Relaxed structures: CoNi3Si8

In CoNi3Si8, one Ni atom in 12 was replaced by Fe or Ru. All runs used one cell of 48 atoms, in which the atoms and the lattice relaxed.

CoNi3Si8 (Pm-3m), relaxed in LAK (VASP):
{"group": "Pm-3m", "cell": {"a": 5.382}, "sites": [["Co", "1b", 0.5, 0.5, 0.5], ["Ni", "3d", 0, 0, 0.5], ["Si", "8g", 0.252, 0.252, 0.252]]}

Fe substituting for Ni in CoNi3Si8 (Pm-3m), 1 in 12, relaxed in PBEsol (VASP):
{"group": "I4/mmm", "cell": {"a": 10.708, "c": 10.687}, "sites": [["Co", "8h", 0.2488, 0.2488, 0.5], ["Fe", "2a", 0, 0, 0], ["Ni", "2b", 0, 0, 0.5], ["Ni", "4c", 0, 0.5, 0], ["Ni", "16n", 0, 0.2512, 0.2509], ["Si", "16m", 0.1244, 0.1244, 0.1222], ["Si", "16m", 0.1257, 0.1257, 0.3748], ["Si", "32o", 0.1257, 0.3731, 0.1236]]}

Fe substituting for Ni in CoNi3Si8 (Pm-3m), 1 in 12, relaxed in LAK (VASP):
{"group": "I4/mmm", "cell": {"a": 10.769, "c": 10.728}, "sites": [["Co", "8h", 0.2492, 0.2492, 0.5], ["Fe", "2a", 0, 0, 0], ["Ni", "2b", 0, 0, 0.5], ["Ni", "4c", 0, 0.5, 0], ["Ni", "16n", 0, 0.2516, 0.2515], ["Si", "16m", 0.1244, 0.1244, 0.1225], ["Si", "16m", 0.1259, 0.1259, 0.375], ["Si", "32o", 0.1255, 0.3728, 0.1234]]}

Ru substituting for Ni in CoNi3Si8 (Pm-3m), 1 in 12, relaxed in PBEsol (VASP):
{"group": "I4/mmm", "cell": {"a": 10.758, "c": 10.719}, "sites": [["Co", "8h", 0.2467, 0.2467, 0.5], ["Ni", "2b", 0, 0, 0.5], ["Ni", "4c", 0, 0.5, 0], ["Ni", "16n", 0, 0.253, 0.2519], ["Ru", "2a", 0, 0, 0], ["Si", "16m", 0.1249, 0.1249, 0.3745], ["Si", "16m", 0.1295, 0.1295, 0.1267], ["Si", "32o", 0.1254, 0.3736, 0.1229]]}

Ru substituting for Ni in CoNi3Si8 (Pm-3m), 1 in 12, relaxed in LAK (VASP):
{"group": "I4/mmm", "cell": {"a": 10.819, "c": 10.762}, "sites": [["Co", "8h", 0.2466, 0.2466, 0.5], ["Ni", "2b", 0, 0, 0.5], ["Ni", "4c", 0, 0.5, 0], ["Ni", "16n", 0, 0.2534, 0.2521], ["Ru", "2a", 0, 0, 0], ["Si", "16m", 0.1249, 0.1249, 0.3742], ["Si", "16m", 0.1298, 0.1298, 0.1268], ["Si", "32o", 0.1253, 0.3733, 0.1225]]}
